Relaxed structures: SrGeF

In SrGeF, a fraction x of the Ge atoms was replaced by Si. Every composition used one cell of 12 atoms with 4 of these sites, and the atoms and the lattice relaxed.

SrGeF (C2/m), relaxed in HSE06 (VASP):
{"group": "C2/m", "cell": {"a": 7.078, "b": 4.089, "c": 9.038, "beta": 105.15}, "sites": [["F", "4i", 0.1979, 0, 0.5934], ["Ge", "4i", 0.1475, 0.5, 0.9423], ["Sr", "4i", 0.1015, 0, 0.3049]]}

SrGeF (C2/m), relaxed in PBEsol (GPAW):
{"group": "C2/m", "cell": {"a": 7.041, "b": 4.068, "c": 8.911, "beta": 105.28}, "sites": [["F", "4i", 0.1981, 0, 0.5941], ["Ge", "4i", 0.1469, 0.5, 0.9408], ["Sr", "4i", 0.1016, 0, 0.3048]]}

SrGeF (C2/m), relaxed in r2SCAN (VASP):
{"group": "C2/m", "cell": {"a": 7.078, "b": 4.087, "c": 8.98, "beta": 105.23}, "sites": [["F", "4i", 0.1978, 0, 0.5934], ["Ge", "4i", 0.1472, 0.5, 0.9417], ["Sr", "4i", 0.1016, 0, 0.3048]]}

Sr4SiGe3F4 (Pm), relaxed in PBEsol (GPAW):
{"group": "Pm", "cell": {"a": 7.004, "b": 4.046, "c": 8.919, "beta": 105.19}, "sites": [["F", "1a", 0.1975, 0, 0.5935], ["F", "1a", 0.8021, 0, 0.4059], ["F", "1b", 0.3017, 0.5, 0.4054], ["F", "1b", 0.6984, 0.5, 0.5938], ["Ge", "1a", 0.3564, 0, 0.0579], ["Ge", "1b", 0.1473, 0.5, 0.9404], ["Ge", "1b", 0.8483, 0.5, 0.0565], ["Si", "1a", 0.6478, 0, 0.9452], ["Sr", "1a", 0.1013, 0, 0.3037], ["Sr", "1a", 0.8974, 0, 0.6958], ["Sr", "1b", 0.4002, 0.5, 0.6966], ["Sr", "1b", 0.6017, 0.5, 0.3054]]}

Sr4SiGe3F4 (Pm), relaxed in r2SCAN (VASP):
{"group": "Pm", "cell": {"a": 7.037, "b": 4.065, "c": 8.989, "beta": 105.13}, "sites": [["F", "1a", 0.1973, 0, 0.5926], ["F", "1a", 0.8023, 0, 0.4067], ["F", "1b", 0.302, 0.5, 0.4062], ["F", "1b", 0.6982, 0.5, 0.5929], ["Ge", "1a", 0.3559, 0, 0.0569], ["Ge", "1b", 0.1476, 0.5, 0.9413], ["Ge", "1b", 0.848, 0.5, 0.0556], ["Si", "1a", 0.6481, 0, 0.9468], ["Sr", "1a", 0.1013, 0, 0.3037], ["Sr", "1a", 0.8974, 0, 0.6957], ["Sr", "1b", 0.4001, 0.5, 0.6964], ["Sr", "1b", 0.6017, 0.5, 0.3053]]}

Sr2SiGeF2 (Cm), relaxed in HSE06 (VASP):
{"group": "Cm", "cell": {"a": 6.993, "b": 4.038, "c": 9.049, "beta": 104.93}, "sites": [["F", "2a", 0.1981, 0, 0.594], ["F", "2a", 0.3024, 0.5, 0.4073], ["Ge", "2a", 0.1488, 0.5, 0.9466], ["Si", "2a", 0.3512, 0, 0.054], ["Sr", "2a", 0.1008, 0, 0.3024], ["Sr", "2a", 0.3986, 0.5, 0.6956]]}

Sr2SiGeF2 (Cm), relaxed in PBEsol (GPAW):
{"group": "Cm", "cell": {"a": 6.964, "b": 4.023, "c": 8.925, "beta": 105.09}, "sites": [["F", "2a", 0.1982, 0, 0.5946], ["F", "2a", 0.3023, 0.5, 0.4069], ["Ge", "2a", 0.1483, 0.5, 0.9449], ["Si", "2a", 0.3517, 0, 0.0551], ["Sr", "2a", 0.1009, 0, 0.3028], ["Sr", "2a", 0.3986, 0.5, 0.6958]]}

Sr2SiGeF2 (Cm), relaxed in r2SCAN (VASP):
{"group": "Cm", "cell": {"a": 6.998, "b": 4.043, "c": 8.999, "beta": 105.03}, "sites": [["F", "2a", 0.1974, 0, 0.5922], ["F", "2a", 0.302, 0.5, 0.4064], ["Ge", "2a", 0.3515, 0, 0.0541], ["Si", "2a", 0.1488, 0.5, 0.9463], ["Sr", "2a", 0.1014, 0, 0.3042], ["Sr", "2a", 0.3989, 0.5, 0.6968]]}

Sr4Si3GeF4 (Pm), relaxed in PBEsol (GPAW):
{"group": "Pm", "cell": {"a": 6.925, "b": 4.0, "c": 8.928, "beta": 104.99}, "sites": [["F", "1a", 0.1975, 0, 0.593], ["F", "1a", 0.8022, 0, 0.406], ["F", "1b", 0.3017, 0.5, 0.4059], ["F", "1b", 0.6981, 0.5, 0.5935], ["Ge", "1b", 0.8513, 0.5, 0.0555], ["Si", "1a", 0.3506, 0, 0.0499], ["Si", "1a", 0.6448, 0, 0.9467], ["Si", "1b", 0.1535, 0.5, 0.9481], ["Sr", "1a", 0.1024, 0, 0.3036], ["Sr", "1a", 0.8995, 0, 0.6984], ["Sr", "1b", 0.399, 0.5, 0.6968], ["Sr", "1b", 0.5996, 0.5, 0.3025]]}

Sr4Si3GeF4 (Pm), relaxed in r2SCAN (VASP):
{"group": "Pm", "cell": {"a": 6.961, "b": 4.02, "c": 9.006, "beta": 104.94}, "sites": [["F", "1a", 0.1972, 0, 0.5921], ["F", "1a", 0.8025, 0, 0.4069], ["F", "1b", 0.302, 0.5, 0.4069], ["F", "1b", 0.6977, 0.5, 0.5926], ["Ge", "1b", 0.851, 0.5, 0.0547], ["Si", "1a", 0.3504, 0, 0.0487], ["Si", "1a", 0.6457, 0, 0.948], ["Si", "1b", 0.1534, 0.5, 0.9491], ["Sr", "1a", 0.1024, 0, 0.3038], ["Sr", "1a", 0.8992, 0, 0.6979], ["Sr", "1b", 0.3989, 0.5, 0.6965], ["Sr", "1b", 0.5998, 0.5, 0.3029]]}

SrSiF (C2/m), relaxed in HSE06 (VASP):
{"group": "C2/m", "cell": {"a": 6.909, "b": 3.995, "c": 9.06, "beta": 104.76}, "sites": [["F", "4i", 0.198, 0, 0.5932], ["Si", "4i", 0.1503, 0.5, 0.9506], ["Sr", "4i", 0.1004, 0, 0.3017]]}

SrSiF (C2/m), relaxed in PBEsol (GPAW):
{"group": "C2/m", "cell": {"a": 6.887, "b": 3.977, "c": 8.933, "beta": 104.89}, "sites": [["F", "4i", 0.1978, 0, 0.5935], ["Si", "4i", 0.1499, 0.5, 0.9497], ["Sr", "4i", 0.1006, 0, 0.3019]]}

SrSiF (started in C2/m), relaxed in r2SCAN (VASP):
{"group": "R-3m", "cell": {"a": 3.998, "c": 26.139}, "sites": [["F", "6c", 0, 0, 0.3025], ["Si", "6c", 0, 0, 0.1502], ["Sr", "6c", 0, 0, 0.3992]]}
